Relaxed structures: Ti3Mo3Ga4

The amount of Si in Ti3Mo3Ga4 was varied, by putting it in place of one Ga atom (site 3 of 3) in cells of 20 and 10 atoms. In each cell the atoms and the lattice relaxed.

Si substituting for Ga (site 3 of 3) in Ti3Mo3Ga4 (Amm2), 12.5% Si, relaxed in PBEsol (GPAW):
{"group": "Imm2", "cell": {"a": 6.742, "b": 9.467, "c": 9.501}, "sites": [["Ga", "2a", 0, 0, 0.1296], ["Ga", "2b", 0, 0.5, 0.3669], ["Ga", "2b", 0, 0.5, 0.6274], ["Ga", "4d", 0, 0.1311, 0.5012], ["Ga", "4d", 0, 0.3713, 0.0034], ["Mo", "4c", 0.2497, 0.5, 0.8269], ["Mo", "8e", 0.2466, 0.1688, 0.995], ["Si", "2a", 0, 0, 0.8722], ["Ti", "4c", 0.2441, 0, 0.6738], ["Ti", "4d", 0, 0.2466, 0.2521], ["Ti", "4d", 0, 0.2507, 0.7544]]}

Si substituting for Ga (site 3 of 3) in Ti3Mo3Ga4 (Amm2), 25% Si, relaxed in PBEsol (GPAW):
10
Lattice="3.3573 0 0 0 4.7098 4.7598 0 -4.7098 4.7598" pbc="T T T"
Si 0 0 1.238
Ti 1.679 0 3.077
Ga 0 -1.226 4.724
Ga 0 1.226 4.724
Mo 1.679 -3.145 4.85
Mo 1.679 3.145 4.85
Mo 1.679 0 6.41
Ti 0 -2.341 7.095
Ti 0 2.341 7.095
Ga 0 0 8.296
